Relaxed structures: Sn3GeSi2N8

Hydrostatic pressure was applied to Sn3GeSi2N8. The atoms and the lattice relaxed at each pressure.

Sn3GeSi2N8 (Pm), relaxed in LDA (CP2K):
{"group": "Pm", "cell": {"a": 8.079, "b": 3.145, "c": 8.215, "beta": 118.93}, "sites": [["Ge", "1a", 0.6074, 0, 0.7809], ["N", "1a", 0.3526, 0, 0.6754], ["N", "1a", 0.3608, 0, 0.3138], ["N", "1a", 0.6823, 0, 0.0339], ["N", "1a", 0.9879, 0, 0.6336], ["N", "1b", 0.2838, 0.5, 0.0046], ["N", "1b", 0.6474, 0.5, 0.3036], ["N", "1b", 0.6899, 0.5, 0.7275], ["N", "1b", 0.9924, 0.5, 0.2943], ["Si", "1b", 0.4115, 0.5, 0.2417], ["Si", "1b", 0.749, 0.5, 0.1607], ["Sn", "1a", 0.1607, 0, 0.4021], ["Sn", "1a", 0.2502, 0, 0.8514], ["Sn", "1b", 0.8243, 0.5, 0.5765]]}

Sn3GeSi2N8 (Pm), at 2 GPa, relaxed in r2SCAN (VASP):
{"group": "Pm", "cell": {"a": 8.067, "b": 3.16, "c": 8.308, "beta": 118.63}, "sites": [["Ge", "1a", 0.6151, 0, 0.7859], ["N", "1a", 0.3584, 0, 0.6775], ["N", "1a", 0.3589, 0, 0.3144], ["N", "1a", 0.6804, 0, 0.035], ["N", "1a", 0.9931, 0, 0.625], ["N", "1b", 0.2732, 0.5, 0.0058], ["N", "1b", 0.6415, 0.5, 0.2983], ["N", "1b", 0.7039, 0.5, 0.7372], ["N", "1b", 0.9885, 0.5, 0.2902], ["Si", "1b", 0.4057, 0.5, 0.2401], ["Si", "1b", 0.7466, 0.5, 0.1598], ["Sn", "1a", 0.1585, 0, 0.4073], ["Sn", "1a", 0.2535, 0, 0.8535], ["Sn", "1b", 0.8229, 0.5, 0.57]]}

Sn3GeSi2N8 (Pm), at 2 GPa, relaxed in PBEsol (VASP):
{"group": "Pm", "cell": {"a": 8.046, "b": 3.157, "c": 8.292, "beta": 118.61}, "sites": [["Ge", "1a", 0.617, 0, 0.7837], ["N", "1a", 0.3573, 0, 0.3177], ["N", "1a", 0.3602, 0, 0.6772], ["N", "1a", 0.6748, 0, 0.0321], ["N", "1a", 0.999, 0, 0.6219], ["N", "1b", 0.2689, 0.5, 0.0067], ["N", "1b", 0.64, 0.5, 0.299], ["N", "1b", 0.7102, 0.5, 0.7395], ["N", "1b", 0.9858, 0.5, 0.2858], ["Si", "1b", 0.4033, 0.5, 0.243], ["Si", "1b", 0.7429, 0.5, 0.1576], ["Sn", "1a", 0.1541, 0, 0.4092], ["Sn", "1a", 0.2595, 0, 0.8572], ["Sn", "1b", 0.827, 0.5, 0.5696]]}

Sn3GeSi2N8 (Pm), at 2 GPa, relaxed in LDA (CP2K):
{"group": "Pm", "cell": {"a": 8.024, "b": 3.133, "c": 8.179, "beta": 118.84}, "sites": [["Ge", "1a", 0.6094, 0, 0.7804], ["N", "1a", 0.3541, 0, 0.6762], ["N", "1a", 0.3609, 0, 0.3168], ["N", "1a", 0.6798, 0, 0.0325], ["N", "1a", 0.991, 0, 0.6302], ["N", "1b", 0.2792, 0.5, 0.0057], ["N", "1b", 0.646, 0.5, 0.3027], ["N", "1b", 0.6945, 0.5, 0.7293], ["N", "1b", 0.9911, 0.5, 0.2914], ["Si", "1b", 0.4098, 0.5, 0.2434], ["Si", "1b", 0.7473, 0.5, 0.1591], ["Sn", "1a", 0.1586, 0, 0.404], ["Sn", "1a", 0.2524, 0, 0.8536], ["Sn", "1b", 0.826, 0.5, 0.5749]]}

Sn3GeSi2N8 (Pm), at 4 GPa, relaxed in r2SCAN (VASP):
{"group": "Pm", "cell": {"a": 8.012, "b": 3.148, "c": 8.276, "beta": 118.6}, "sites": [["Ge", "1a", 0.6176, 0, 0.7858], ["N", "1a", 0.3581, 0, 0.3164], ["N", "1a", 0.3603, 0, 0.6778], ["N", "1a", 0.6771, 0, 0.0337], ["N", "1a", 0.9964, 0, 0.6222], ["N", "1b", 0.2689, 0.5, 0.0061], ["N", "1b", 0.6399, 0.5, 0.2977], ["N", "1b", 0.7094, 0.5, 0.7399], ["N", "1b", 0.987, 0.5, 0.2873], ["Si", "1b", 0.4034, 0.5, 0.2411], ["Si", "1b", 0.7446, 0.5, 0.1585], ["Sn", "1a", 0.1563, 0, 0.409], ["Sn", "1a", 0.2565, 0, 0.8556], ["Sn", "1b", 0.8246, 0.5, 0.5688]]}

Sn3GeSi2N8 (Pm), at 4 GPa, relaxed in PBEsol (VASP):
{"group": "Pm", "cell": {"a": 7.999, "b": 3.145, "c": 8.258, "beta": 118.68}, "sites": [["Ge", "1a", 0.619, 0, 0.7835], ["N", "1a", 0.0017, 0, 0.6201], ["N", "1a", 0.3571, 0, 0.3195], ["N", "1a", 0.3616, 0, 0.677], ["N", "1a", 0.6711, 0, 0.0308], ["N", "1b", 0.2651, 0.5, 0.0066], ["N", "1b", 0.6388, 0.5, 0.2988], ["N", "1b", 0.7153, 0.5, 0.7425], ["N", "1b", 0.9845, 0.5, 0.2824], ["Si", "1b", 0.4014, 0.5, 0.2438], ["Si", "1b", 0.7408, 0.5, 0.1565], ["Sn", "1a", 0.1521, 0, 0.4098], ["Sn", "1a", 0.2629, 0, 0.8592], ["Sn", "1b", 0.8286, 0.5, 0.5693]]}

Sn3GeSi2N8 (Pm), at 4 GPa, relaxed in LDA (CP2K):
{"group": "Pm", "cell": {"a": 7.971, "b": 3.121, "c": 8.147, "beta": 118.81}, "sites": [["Ge", "1a", 0.6115, 0, 0.7803], ["N", "1a", 0.3557, 0, 0.6768], ["N", "1a", 0.361, 0, 0.3193], ["N", "1a", 0.677, 0, 0.0313], ["N", "1a", 0.9938, 0, 0.6269], ["N", "1b", 0.2747, 0.5, 0.0063], ["N", "1b", 0.6447, 0.5, 0.3019], ["N", "1b", 0.6994, 0.5, 0.7317], ["N", "1b", 0.99, 0.5, 0.2884], ["Si", "1b", 0.408, 0.5, 0.2446], ["Si", "1b", 0.7456, 0.5, 0.1578], ["Sn", "1a", 0.1567, 0, 0.4056], ["Sn", "1a", 0.2546, 0, 0.8555], ["Sn", "1b", 0.8274, 0.5, 0.5736]]}

Sn3GeSi2N8 (Pm), at 6 GPa, relaxed in PBEsol (VASP):
{"group": "Pm", "cell": {"a": 7.96, "b": 3.133, "c": 8.227, "beta": 118.79}, "sites": [["Ge", "1a", 0.6206, 0, 0.7834], ["N", "1a", 0.0039, 0, 0.6188], ["N", "1a", 0.3572, 0, 0.3212], ["N", "1a", 0.3626, 0, 0.6765], ["N", "1a", 0.6674, 0, 0.0298], ["N", "1b", 0.2619, 0.5, 0.0064], ["N", "1b", 0.638, 0.5, 0.2989], ["N", "1b", 0.7198, 0.5, 0.7455], ["N", "1b", 0.9833, 0.5, 0.2789], ["Si", "1b", 0.4, 0.5, 0.2445], ["Si", "1b", 0.7389, 0.5, 0.1557], ["Sn", "1a", 0.1504, 0, 0.4099], ["Sn", "1a", 0.2662, 0, 0.8609], ["Sn", "1b", 0.8299, 0.5, 0.5696]]}

Sn3GeSi2N8 (Pm), at 6 GPa, relaxed in LDA (CP2K):
{"group": "Pm", "cell": {"a": 7.926, "b": 3.11, "c": 8.117, "beta": 118.84}, "sites": [["Ge", "1a", 0.6133, 0, 0.7802], ["N", "1a", 0.357, 0, 0.6768], ["N", "1a", 0.3608, 0, 0.3212], ["N", "1a", 0.6738, 0, 0.0303], ["N", "1a", 0.9964, 0, 0.6247], ["N", "1b", 0.2711, 0.5, 0.0065], ["N", "1b", 0.6436, 0.5, 0.3017], ["N", "1b", 0.704, 0.5, 0.7344], ["N", "1b", 0.9887, 0.5, 0.2854], ["Si", "1b", 0.4064, 0.5, 0.2455], ["Si", "1b", 0.7438, 0.5, 0.1567], ["Sn", "1a", 0.1549, 0, 0.4064], ["Sn", "1a", 0.2573, 0, 0.8572], ["Sn", "1b", 0.8288, 0.5, 0.5731]]}
